Relaxed structures: Ba2RuSnO6

One point defect at a time was put into Ba2RuSnO6: O vacancy; Ba vacancy; Sn interstitial. The perfect cell has 30 atoms. Its lattice was held, and the atoms relaxed.

Ba2RuSnO6 (Fm-3m), spin-polarized, relaxed in PBEsol:
{"group": "Fm-3m", "cell": {"a": 8.115}, "sites": [["Ba", "8c", 0.25, 0.25, 0.25], ["O", "24e", 0, 0, 0.2536], ["Ru", "4b", 0, 0, 0.5], ["Sn", "4a", 0, 0, 0]]}

A neutral O vacancy in Ba2RuSnO6 (Fm-3m), 30-atom cell, spin-polarized, relaxed in PBEsol:
{"group": "Fmm2", "cell": {"a": 8.115, "b": 24.346, "c": 8.115}, "sites": [["Ba", "8b", 0.25, 0.25, 0.0835], ["Ba", "16e", 0.2437, 0.0857, 0.5805], ["O", "4a", 0, 0, 0.5742], ["O", "8c", 0, 0.083, 0.8394], ["O", "8c", 0, 0.0878, 0.3333], ["O", "8c", 0, 0.1669, 0.58], ["O", "8c", 0, 0.1678, 0.0869], ["O", "8c", 0, 0.2494, 0.3339], ["O", "8d", 0.2351, 0, 0.8517], ["O", "16e", 0.2468, 0.167, 0.3337], ["Ru", "4a", 0, 0, 0.8254], ["Ru", "8c", 0, 0.1674, 0.3323], ["Sn", "4a", 0, 0, 0.3139], ["Sn", "8c", 0, 0.167, 0.8341]]}

A neutral Ba vacancy in Ba2RuSnO6 (Fm-3m), 30-atom cell, spin-polarized, relaxed in PBEsol:
{"group": "I-4m2", "cell": {"a": 5.738, "c": 24.346}, "sites": [["Ba", "2a", 0, 0, 0], ["Ba", "4e", 0, 0, 0.1665], ["Ba", "4e", 0, 0, 0.3369], ["O", "4f", 0, 0.5, 0.1685], ["O", "4f", 0, 0.5, 0.5039], ["O", "4f", 0, 0.5, 0.6657], ["O", "8h", 0.2443, 0.2557, 0.25], ["O", "16j", 0.2366, 0.2479, 0.9132], ["Ru", "2c", 0, 0.5, 0.25], ["Ru", "4f", 0, 0.5, 0.582], ["Sn", "2d", 0, 0.5, 0.75], ["Sn", "4f", 0, 0.5, 0.0801]]}

A neutral Sn interstitial in Ba2RuSnO6 (Fm-3m), 30-atom cell, spin-polarized, relaxed in PBEsol:
31
Lattice="4.0577 0 4.0577 4.0577 0 -4.0577 0 12.173 -4.0577" pbc="T T T"
O 4.021 12.141 -6.011
O 4.384 8.62 -5.92
O 4.108 5.933 -4.024
Sn 4.069 8.041 -4.038
Ru 4.125 12.105 -3.965
O 6.137 12.132 -3.983
Ru 4.201 3.944 -3.899
O 4.188 2.011 -3.807
O 6.047 7.779 -3.728
O 4.057 10.099 -3.648
O 2.784 7.859 -2.435
Ba 1.945 10.623 -2.066
Ba 6.24 5.712 -1.967
Ba 6.212 10.251 -2.017
Ba 2.173 1.917 -1.907
Ba 6.184 1.977 -1.926
O 4.24 4.001 -1.868
Ba 2.216 5.549 -1.677
O 6.278 7.954 -0.862
Ru 3.2 8.83 -0.753
O 4.224 1.873 -0.053
Sn 0.055 0.054 0.033
O 2.128 0.054 0.027
O 4.334 10.196 -0.027
O 2.195 3.821 0.18
Sn 4.26 3.829 0.187
O 6.27 3.877 0.166
O 4.305 5.846 0.372
Sn 4.913 7.739 0.531
O 4.15 0.142 2.083
O 4.173 3.774 2.221
